Relaxed structures: IrNi

In IrNi, every Ir atom was replaced by Mg or Rh. Each began in the structure of IrNi, and the atoms and the lattice relaxed within its symmetry.

IrNi (P4/mmm), relaxed in LDA (GPAW):
{"group": "P4/mmm", "cell": {"a": 2.613, "c": 3.508}, "sites": [["Ir", "1d", 0.5, 0.5, 0.5], ["Ni", "1a", 0, 0, 0]]}

MgNi (P4/mmm), relaxed in PBEsol (VASP):
{"group": "P4/mmm", "cell": {"a": 3.051, "c": 2.93}, "sites": [["Mg", "1d", 0.5, 0.5, 0.5], ["Ni", "1a", 0, 0, 0]]}

RhNi (P4/mmm), relaxed in PBEsol (VASP):
{"group": "P4/mmm", "cell": {"a": 2.615, "c": 3.51}, "sites": [["Ni", "1a", 0, 0, 0], ["Rh", "1d", 0.5, 0.5, 0.5]]}

RhNi (P4/mmm), relaxed in LDA (GPAW):
{"group": "P4/mmm", "cell": {"a": 2.595, "c": 3.491}, "sites": [["Ni", "1a", 0, 0, 0], ["Rh", "1d", 0.5, 0.5, 0.5]]}
